Relaxed structures: Ge3N4

In Ge3N4, every Ge atom was replaced by Si or Sn. Each began in the structure of Ge3N4, and the atoms and the lattice relaxed within its symmetry.

Ge3N4 (P63/m), relaxed in LAK (VASP):
{"group": "P6_3/m", "cell": {"a": 8.085, "c": 3.103}, "sites": [["Ge", "6h", 0.1702, 0.406, 0.75], ["N", "2d", "1/3", "2/3", 0.75], ["N", "6h", 0.0271, 0.3301, 0.25]]}

Ge3N4 (P63/m), relaxed in PBE+D3(BJ) (CP2K):
{"group": "P6_3/m", "cell": {"a": 8.102, "c": 3.104}, "sites": [["Ge", "6h", 0.1684, 0.4068, 0.75], ["N", "2d", "1/3", "2/3", 0.75], ["N", "6h", 0.0247, 0.331, 0.25]]}

Si3N4 (P63/m), relaxed in LAK (VASP):
{"group": "P6_3/m", "cell": {"a": 7.608, "c": 2.91}, "sites": [["N", "2d", "1/3", "2/3", 0.75], ["N", "6h", 0.0321, 0.3304, 0.25], ["Si", "6h", 0.176, 0.4057, 0.75]]}

Sn3N4 (P63/m), relaxed in PBE+D3(BJ) (CP2K):
{"group": "P6_3/m", "cell": {"a": 8.896, "c": 3.462}, "sites": [["N", "2d", "1/3", "2/3", 0.75], ["N", "6h", 0.008, 0.3315, 0.25], ["Sn", "6h", 0.1515, 0.4093, 0.75]]}
